Cubic V4Ni4GaSi3 from first principles

V4Ni4GaSi3 was modelled from VCoSi (F-43m; itself made from CoSi2 by substitution) by replacing 25% of the Si by Sn in an ordered pattern, then replacing Co by Ni, then replacing Sn by Ga.

We optimised the atoms and lattice with plane-wave PBE in VASP, keeping the symmetry. For comparison we relaxed it with the machine-learned potential MACE-MPA-0.

Computing times, on virtual CPUs of a shared server
Method | k-points | One run
PBE (VASP) | 6×6×6 | 2.7 min on 4 CPUs
MACE-MPA-0 | n/a | under 1 s on 1 CPU
One run is the wall time to compute the 12-atom cell from scratch, at fixed geometry with those k-points, plus any analysis of its bands, orbitals and charges, which differs between methods.

The density of states is a broadened average over interpolated bands, and can be 20% or more from the value at the Fermi level itself. The orbitals' densities at the program's own Fermi level add up to more than the PBE density of states. Two such values in three are over 10% too low, and some by half. The spins were started parallel, and another order may lie lower.

Cubic, P-43m (No. 215), with a = 5.503 Å
Ga 1a (0, 0, 0)
Si 3c (0, 1/2, 1/2)
V 1b (1/2, 1/2, 1/2), 3d (0, 0, 1/2)
Ni 4e (0.257, 0.257, 0.743)

Property | Method and value
Formation energy (eV/atom) | PBE gives −0.297, MACE-MPA-0 gives −0.272
Spin moment per atom (μB) | PBE gives 0.22
Volume per atom (Å³) | PBE gives 13.89, MACE-MPA-0 gives 13.79
Bulk modulus (GPa) | MACE-MPA-0 gives 152
Density of states within 0.4 eV of E_F (states/eV per atom) | PBE gives 0.91

It has no band gap in PBE, and the states at the Fermi level are mainly V d and Ni d.

At 0 K, MACE-MPA-0 finds no imaginary vibration at the zone centre.